Relaxed structures: GaBP2

One point defect at a time was put into GaBP2: Kr interstitial; H interstitial. The perfect cell has 32 atoms. Its lattice was held, and the atoms relaxed.

A neutral Kr interstitial in GaBP2 (P-4m2), 32-atom cell, relaxed in r2SCAN (VASP):
33
Lattice="6.9763 0 5.1436 0 6.9763 5.1436 0 -6.9763 5.1436" pbc="T T T"
Ga 0.014 0.143 0.337
P 1.88 0.256 1.703
B 1.765 -1.474 2.607
P 0.031 -1.745 3.669
P 0.21 1.844 3.741
Ga 0.014 3.703 5.095
Ga 0.036 0.004 5.156
Ga 3.506 0.011 5.209
P 1.806 4.77 5.94
P 1.808 -3.7 6.479
P 1.678 -0.366 6.64
P 5.342 -3.394 6.679
P 5.245 3.368 6.703
P 5.208 -0.013 6.79
B 1.818 -2.097 7.463
Kr 2.3 2.443 7.613
B 5.159 5.145 7.602
B 5.066 -5.158 7.672
B 5.316 -1.741 7.712
B 1.82 -5.103 7.823
B 5.457 1.624 7.962
B 0.818 0.136 8.407
P 3.57 -1.861 8.588
P 3.524 5.236 8.778
P 3.461 -5.177 8.861
P 4.238 1.361 9.592
Ga 2.496 -0.153 9.685
Ga 6.968 -3.614 10.225
Ga 3.592 -3.389 10.268
Ga 3.657 3.47 10.302
P 5.063 0.321 11.465
P 6.937 -1.63 13.584
P 6.585 1.544 13.974

A neutral Kr interstitial in GaBP2 (P-4m2), 32-atom cell, relaxed in PBEsol (VASP) (doubtful: a reported test of magnetic order or of stability may not show what is said of it):
33
Lattice="6.9449 0 5.1313 0 6.9449 5.1313 0 -6.9449 5.1313" pbc="T T T"
Ga 0.015 0.101 0.333
P 1.894 0.25 1.7
B 1.755 -1.474 2.609
P 0.033 -1.74 3.653
P 0.199 1.832 3.727
Ga 0.004 3.689 5.076
Ga 0.032 -0.004 5.151
Ga 3.492 0.004 5.191
P 1.804 4.751 5.922
P 1.8 -3.683 6.462
P 1.684 -0.353 6.631
P 5.318 -3.403 6.671
P 5.225 3.389 6.7
P 5.176 -0.008 6.784
B 1.81 -2.086 7.459
Kr 2.303 2.445 7.613
B 5.035 -5.165 7.656
B 5.296 -1.741 7.697
B 1.809 -5.076 7.805
B 5.421 1.638 7.933
B 0.826 0.151 8.381
P 3.549 -1.867 8.563
P 3.505 5.219 8.742
P 3.444 -5.162 8.834
Ga 2.489 -0.144 9.649
P 4.232 1.348 9.567
Ga 6.928 -3.596 10.205
Ga 3.587 -3.39 10.25
Ga 3.646 3.46 10.266
P 5.041 0.236 11.495
B 5.113 -1.711 12.647
P 6.898 -1.604 13.547
P 6.55 1.54 13.948

A neutral H interstitial in GaBP2 (P-4m2), 32-atom cell, spin-polarized, relaxed in r2SCAN (VASP):
33
Lattice="6.9763 0 5.1436 0 6.9763 5.1436 0 -6.9763 5.1436" pbc="T T T"
P 1.771 0.017 1.436
P 0.043 -1.73 3.621
P 0.043 1.744 3.624
Ga 0.038 0.019 5.139
Ga 3.529 -0.008 5.103
Ga 0.038 3.469 5.139
P 1.771 -3.505 6.579
P 5.245 -3.486 6.616
P 1.816 -0.006 6.591
P 5.248 -0.035 6.638
P 1.816 3.494 6.591
P 5.248 3.523 6.638
B 2.097 1.744 7.572
B 1.72 -5.232 7.68
B 5.083 -5.232 7.691
B 1.791 -1.752 7.674
B 5.247 -1.75 7.709
B 5.342 1.744 7.694
B 1.791 5.24 7.674
H 1.126 1.744 8.369
P 3.667 1.744 8.745
P 3.399 -5.232 8.76
P 0.043 -1.758 8.764
P 3.517 -1.752 8.77
P 3.517 5.24 8.77
P 6.442 -5.232 9.08
Ga 3.529 -3.481 10.247
Ga 3.528 0.002 10.239
Ga 3.528 3.486 10.239
Ga 6.963 -3.407 10.3
Ga 6.963 6.895 10.3
P 5.245 -0.002 11.76
B 5.247 -1.738 12.853

A neutral H interstitial in GaBP2 (P-4m2), 32-atom cell, spin-polarized, relaxed in PBEsol (VASP):
33
Lattice="6.9449 0 5.1313 0 6.9449 5.1313 0 -6.9449 5.1313" pbc="T T T"
P 1.768 0.016 1.443
P 0.045 -1.722 3.6
P 0.038 1.736 3.613
Ga 0.041 0.014 5.126
Ga 3.524 -0.001 5.09
Ga 0.041 3.458 5.126
P 1.768 -3.488 6.574
P 5.226 -3.47 6.609
P 1.812 -0.007 6.581
P 5.227 -0.034 6.634
P 1.812 3.479 6.581
P 5.227 3.506 6.634
B 2.083 1.736 7.538
B 1.706 -5.209 7.659
B 5.062 -5.209 7.669
B 1.786 -1.745 7.656
B 5.225 -1.744 7.694
B 5.315 1.736 7.672
B 1.786 5.217 7.656
H 1.063 1.736 8.332
P 3.382 -5.209 8.728
P 0.045 -1.75 8.731
P 3.501 -1.746 8.745
P 3.639 1.736 8.718
P 3.501 5.218 8.745
P 6.407 -5.209 9.066
Ga 3.524 -3.472 10.221
Ga 3.516 0.002 10.216
Ga 3.516 3.47 10.216
Ga 6.937 -3.384 10.28
Ga 6.937 6.857 10.28
P 5.226 -0.003 11.74
B 5.225 -1.728 12.826
